Crystal record: Ta5Rh2 (I4/mmm)

This crystal was built from Ta5Pd2 (I4/mmm) by replacing Pd by Rh.

The geometry is from r2SCAN (500 eV cutoff) under symmetry constraints. Values from the hybrid HSE06, PBEsol and the machine-learned potential SevenNet-0 follow a separate relaxation.

Computing times, on virtual CPUs of a shared AMD EPYC server
Method | k-points | One run
r2SCAN | 11×11×11 | 1.7 min on 1 CPU
PBEsol | 11×11×11 | 57 s on 1 CPU
r2SCAN+rVV10 | 11×11×11 | 53 s on 1 CPU
HISS | 9×9×9 | 50 s on 12 CPUs
HSE06 | 9×9×9 | 41 s on 12 CPUs
SevenNet-0 | n/a | under 1 s on 1 CPU
PBEsol+DMFT (w2dynamics) | 10×10×10 | not given
One run is the wall time to compute the 7-atom cell from scratch, at fixed geometry with those k-points, plus any analysis of its bands, orbitals and charges, which differs between methods. DMFT's k-points and times are for primitive cells, which can have fewer atoms, and one run covers its bands and all the iterations of its loop.

HSE06 tends to make a metal's bands too wide and its moments too large, so a GGA is often nearer to measurement. The density of states is a broadened average over interpolated bands, and can be 20% or more from the value at the Fermi level itself.

Property | r2SCAN | HSE06 | PBEsol | SevenNet-0
Formation energy (eV/atom) | −0.261 | −0.338 | −0.232 | −0.297
Volume per atom (Å³) | 16.90 | 16.92 | 16.58 | 17.31
Bulk modulus (GPa) | n/a | n/a | 220 | 210
Density of states at E_F (states/eV per atom) | 0.91 | 0.67 | 0.96 | n/a
Shear modulus (GPa) | n/a | n/a | 71 | 24
Debye temperature from elasticity (K) | n/a | n/a | 278 | 165
Highest phonon at Γ (cm⁻¹) | 197 | 208 | 195 | 204

It has no band gap in r2SCAN, and the states at the Fermi level are mainly Ta d. It has none in HISS or HSE06 either. Dynamical mean-field theory (PBEsol+DMFT in w2dynamics; U = 4.5 eV and J = 0.67 eV on Rh d) describes the paramagnet at 600 K. Such results depend on U and J. The paramagnet is a Fermi liquid. It has a mass enhancement of 1.0 and no large unscreened d moment.

At 0 K, r2SCAN finds no imaginary vibration at the zone centre, though SevenNet-0 finds it unstable, with imaginary vibration in a supercell of 28 atoms (down to 31i cm⁻¹).

The crystal is tetragonal (I4/mmm). Its primitive cell in POSCAR format:
Ta5Rh2
1.0
0 -3.3 0
-3.3 0 0
1.65 -1.65 -10.8624
Rh Ta
2 5
Direct
0.2897 0.7103 0.4206
0.7103 0.2897 0.5794
0 0 0
0.1542 0.8458 0.6916
0.8458 0.1542 0.3084
0.4274 0.5726 0.1452
0.5726 0.4274 0.8548